Computed properties of PtLiAgH2 (C2/c)

This crystal was modelled from PtAg2H2 (Immm; itself made from Li2PtH2 by substitution) by replacing 50% of the Ag by Li in an ordered pattern.

PBEsol: plane-wave DFT (GPAW), gave the structure
PET-OMat-S: machine-learned potential, relaxed for itself
PBE: plane-wave DFT (VASP), relaxed for itself

Computing times, on virtual CPUs of a shared server
Method | k-points | One run
PBEsol (GPAW) | 7×7×7 | 3.6 min on 2 CPUs
PBE (VASP) | 7×7×7 | not given
SCAN (VASP) | 7×7×7 | not given
PET-OMat-S | n/a | under 1 s on 1 CPU
One run is the wall time to compute the 10-atom cell from scratch, at fixed geometry with those k-points, plus any analysis of its bands, orbitals and charges, which differs between methods.

The density of states is a broadened average over interpolated bands, and can be 20% or more from the value at the Fermi level itself.

The crystal is monoclinic (C2/c). Its primitive cell in extended XYZ format, in Å:
10
Lattice="3.5115 2.9494 0 -3.4932 2.9251 0 -1.7557 -1.4747 5.2036" pbc="T T T"
H 0 0 1.661
H 0.009 2.937 1.688
H -1.747 1.463 3.542
H 1.756 1.475 3.516
Ag 0 0 3.559
Ag -1.747 1.463 1.645
Li 0.009 2.937 3.793
Li 1.756 1.475 1.41
Pt 1.756 1.475 5.18
Pt 0.009 2.937 0.024

Formation energy (eV/atom): PBEsol gives −0.205, PET-OMat-S gives −0.215, PBE gives −0.190
Volume per atom (Å³): PBEsol gives 10.71, PET-OMat-S gives 11.30, PBE gives 11.32
Bulk modulus (GPa): PET-OMat-S gives 67
Density of states within 0.4 eV of E_F (states/eV per atom): PBEsol gives 0.11, PBE gives 0.10

It has no band gap in PBEsol.

At 0 K, PET-OMat-S finds it unstable, with imaginary vibration in a supercell of 80 atoms (down to 118i cm⁻¹).